Relaxed structures: MgZn5Te6

In MgZn5Te6, one Te atom in 18 (site 5 of 6) was replaced by As or Sb. All runs used one cell of 36 atoms, in which the atoms and the lattice relaxed.

MgZn5Te6 (P3m1), relaxed in PBEsol+D3(BJ) (SIESTA):
{"group": "P3m1", "cell": {"a": 4.278, "c": 21.058}, "sites": [["Mg", "1a", 0, 0, 0.169], ["Te", "1a", 0, 0, 0.2996], ["Te", "1a", 0, 0, 0.6265], ["Te", "1a", 0, 0, 0.9534], ["Te", "1c", "2/3", "1/3", 0.117], ["Te", "1c", "2/3", "1/3", 0.4633], ["Te", "1c", "2/3", "1/3", 0.7898], ["Zn", "1a", 0, 0, 0.5028], ["Zn", "1a", 0, 0, 0.8295], ["Zn", "1c", "2/3", "1/3", 0.3394], ["Zn", "1c", "2/3", "1/3", 0.6661], ["Zn", "1c", "2/3", "1/3", 0.9935]]}

As substituting for Te (site 5 of 6) in MgZn5Te6 (P3m1), 1 in 18, relaxed in r2SCAN (VASP):
{"group": "P31m", "cell": {"a": 7.484, "c": 21.499}, "sites": [["As", "1a", 0, 0, 0.7892], ["Mg", "3c", 0, 0.335, 0.1671], ["Te", "1a", 0, 0, 0.118], ["Te", "1a", 0, 0, 0.4625], ["Te", "2b", "1/3", "2/3", 0.1158], ["Te", "2b", "1/3", "2/3", 0.4632], ["Te", "2b", "1/3", "2/3", 0.7912], ["Te", "3c", 0, 0.3305, 0.6276], ["Te", "3c", 0, 0.3312, 0.9515], ["Te", "3c", 0, 0.3338, 0.2977], ["Zn", "1a", 0, 0, 0.3396], ["Zn", "1a", 0, 0, 0.6771], ["Zn", "1a", 0, 0, 0.9949], ["Zn", "2b", "1/3", "2/3", 0.34], ["Zn", "2b", "1/3", "2/3", 0.669], ["Zn", "2b", "1/3", "2/3", 0.992], ["Zn", "3c", 0, 0.3064, 0.8262], ["Zn", "3c", 0, 0.3322, 0.5053]]}

As substituting for Te (site 5 of 6) in MgZn5Te6 (P3m1), 1 in 18, relaxed in PBEsol (VASP):
{"group": "P31m", "cell": {"a": 7.427, "c": 21.387}, "sites": [["As", "1a", 0, 0, 0.7896], ["Mg", "3c", 0, 0.3349, 0.1676], ["Te", "1a", 0, 0, 0.1166], ["Te", "1a", 0, 0, 0.4629], ["Te", "2b", "1/3", "2/3", 0.1147], ["Te", "2b", "1/3", "2/3", 0.4636], ["Te", "2b", "1/3", "2/3", 0.7913], ["Te", "3c", 0, 0.33, 0.6278], ["Te", "3c", 0, 0.3316, 0.9508], ["Te", "3c", 0, 0.3339, 0.2985], ["Zn", "1a", 0, 0, 0.34], ["Zn", "1a", 0, 0, 0.6775], ["Zn", "1a", 0, 0, 0.9937], ["Zn", "2b", "1/3", "2/3", 0.3407], ["Zn", "2b", "1/3", "2/3", 0.6691], ["Zn", "2b", "1/3", "2/3", 0.9914], ["Zn", "3c", 0, 0.3081, 0.8258], ["Zn", "3c", 0, 0.3327, 0.5057]]}

As substituting for Te (site 5 of 6) in MgZn5Te6 (P3m1), 1 in 18, relaxed in PBEsol+D3(BJ) (SIESTA):
{"group": "P31m", "cell": {"a": 7.365, "c": 21.008}, "sites": [["As", "1a", 0, 0, 0.2105], ["Mg", "3c", 0, 0.6644, 0.8316], ["Te", "1a", 0, 0, 0.5368], ["Te", "1a", 0, 0, 0.8827], ["Te", "2b", "1/3", "2/3", 0.2079], ["Te", "2b", "1/3", "2/3", 0.5357], ["Te", "2b", "1/3", "2/3", 0.8857], ["Te", "3c", 0, 0.6659, 0.7006], ["Te", "3c", 0, 0.6688, 0.0494], ["Te", "3c", 0, 0.67, 0.3716], ["Zn", "1a", 0, 0, 0.0064], ["Zn", "1a", 0, 0, 0.3234], ["Zn", "1a", 0, 0, 0.6608], ["Zn", "2b", "1/3", "2/3", 0.0098], ["Zn", "2b", "1/3", "2/3", 0.3313], ["Zn", "2b", "1/3", "2/3", 0.6596], ["Zn", "3c", 0, 0.6677, 0.4949], ["Zn", "3c", 0, 0.6922, 0.1751]]}

Sb substituting for Te (site 5 of 6) in MgZn5Te6 (P3m1), 1 in 18, spin-polarized, relaxed in r2SCAN (VASP):
{"group": "P31m", "cell": {"a": 7.518, "c": 21.578}, "sites": [["Mg", "3c", 0, 0.3327, 0.1676], ["Sb", "1a", 0, 0, 0.7894], ["Te", "1a", 0, 0, 0.1173], ["Te", "1a", 0, 0, 0.4625], ["Te", "2b", "1/3", "2/3", 0.118], ["Te", "2b", "1/3", "2/3", 0.4615], ["Te", "2b", "1/3", "2/3", 0.7903], ["Te", "3c", 0, 0.3328, 0.2975], ["Te", "3c", 0, 0.3334, 0.6256], ["Te", "3c", 0, 0.3344, 0.9542], ["Zn", "1a", 0, 0, 0.3399], ["Zn", "1a", 0, 0, 0.6696], ["Zn", "1a", 0, 0, 0.9942], ["Zn", "2b", "1/3", "2/3", 0.3387], ["Zn", "2b", "1/3", "2/3", 0.6672], ["Zn", "2b", "1/3", "2/3", 0.9952], ["Zn", "3c", 0, 0.3262, 0.8305], ["Zn", "3c", 0, 0.335, 0.5031]]}

Sb substituting for Te (site 5 of 6) in MgZn5Te6 (P3m1), 1 in 18, spin-polarized, relaxed in PBEsol (VASP):
{"group": "P31m", "cell": {"a": 7.463, "c": 21.454}, "sites": [["Mg", "3c", 0, 0.3325, 0.1682], ["Sb", "1a", 0, 0, 0.789], ["Te", "1a", 0, 0, 0.1162], ["Te", "1a", 0, 0, 0.4628], ["Te", "2b", "1/3", "2/3", 0.1171], ["Te", "2b", "1/3", "2/3", 0.4621], ["Te", "2b", "1/3", "2/3", 0.7902], ["Te", "3c", 0, 0.3329, 0.2985], ["Te", "3c", 0, 0.3333, 0.6257], ["Te", "3c", 0, 0.3345, 0.9535], ["Zn", "1a", 0, 0, 0.3403], ["Zn", "1a", 0, 0, 0.6692], ["Zn", "1a", 0, 0, 0.9934], ["Zn", "2b", "1/3", "2/3", 0.3395], ["Zn", "2b", "1/3", "2/3", 0.6672], ["Zn", "2b", "1/3", "2/3", 0.9945], ["Zn", "3c", 0, 0.3263, 0.83], ["Zn", "3c", 0, 0.3343, 0.5033]]}

Sb substituting for Te (site 5 of 6) in MgZn5Te6 (P3m1), 1 in 18, spin-polarized, relaxed in PBEsol+D3(BJ) (SIESTA):
{"group": "P31m", "cell": {"a": 7.399, "c": 21.078}, "sites": [["Mg", "3c", 0, 0.6687, 0.8311], ["Sb", "1a", 0, 0, 0.2107], ["Te", "1a", 0, 0, 0.5364], ["Te", "1a", 0, 0, 0.8845], ["Te", "2b", "1/3", "2/3", 0.2093], ["Te", "2b", "1/3", "2/3", 0.5375], ["Te", "2b", "1/3", "2/3", 0.8822], ["Te", "3c", 0, 0.6646, 0.0465], ["Te", "3c", 0, 0.6665, 0.3739], ["Te", "3c", 0, 0.6673, 0.7006], ["Zn", "1a", 0, 0, 0.0083], ["Zn", "1a", 0, 0, 0.3316], ["Zn", "1a", 0, 0, 0.66], ["Zn", "2b", "1/3", "2/3", 0.0055], ["Zn", "2b", "1/3", "2/3", 0.3332], ["Zn", "2b", "1/3", "2/3", 0.6612], ["Zn", "3c", 0, 0.6656, 0.4972], ["Zn", "3c", 0, 0.6733, 0.1709]]}
